Relaxed structures: GaAl3As4

Biaxial strain was applied to GaAl3As4 in the (11-20) plane. Positive strain is tensile. The atoms and the rest of the lattice relaxed, so that the only stress is the imposed one.

GaAl3As4 (P-3m1), relaxed in PBEsol (GPAW):
{"group": "P-3m1", "cell": {"a": 3.746, "c": 12.092}, "sites": [["Al", "1b", 0, 0, 0.5], ["Al", "2c", 0, 0, 0.2526], ["As", "2d", "1/3", "2/3", 0.1307], ["As", "2d", "1/3", "2/3", 0.6229], ["Ga", "1a", 0, 0, 0]]}

GaAl3As4 (P-3m1), -1.2% biaxial strain in the (11-20) plane, relaxed in PBEsol (GPAW):
{"group": "C2/m", "cell": {"a": 6.411, "b": 3.796, "c": 11.947, "beta": 90.0}, "sites": [["Al", "2c", 0, 0, 0.5], ["Al", "4i", 0.0023, 0, 0.7478], ["As", "4i", 0.1641, 0.5, 0.3771], ["As", "4i", 0.1664, 0.5, 0.8693], ["Ga", "2a", 0, 0, 0]]}

GaAl3As4 (P-3m1), -2.4% biaxial strain in the (11-20) plane, relaxed in PBEsol (GPAW):
{"group": "C2/m", "cell": {"a": 6.333, "b": 3.846, "c": 11.802, "beta": 90.0}, "sites": [["Al", "2c", 0, 0, 0.5], ["Al", "4i", 0.0035, 0, 0.748], ["As", "4i", 0.1617, 0.5, 0.3772], ["As", "4i", 0.1651, 0.5, 0.8691], ["Ga", "2a", 0, 0, 0]]}

GaAl3As4 (P-3m1), -3.6% biaxial strain in the (11-20) plane, relaxed in PBEsol (GPAW):
{"group": "C2/m", "cell": {"a": 6.255, "b": 3.902, "c": 11.657, "beta": 90.0}, "sites": [["Al", "2c", 0, 0, 0.5], ["Al", "4i", 0.0044, 0, 0.7483], ["As", "4i", 0.1592, 0.5, 0.3773], ["As", "4i", 0.1638, 0.5, 0.8688], ["Ga", "2a", 0, 0, 0]]}

GaAl3As4 (P-3m1), -3.6% biaxial strain in the (11-20) plane, other dimensions held, relaxed in PBEsol (GPAW):
{"group": "C2/m", "cell": {"a": 6.255, "b": 3.746, "c": 11.657, "beta": 90.0}, "sites": [["Al", "2c", 0, 0, 0.5], ["Al", "4i", 0.0021, 0, 0.7478], ["As", "4i", 0.1627, 0.5, 0.3769], ["As", "4i", 0.1647, 0.5, 0.8698], ["Ga", "2a", 0, 0, 0]]}
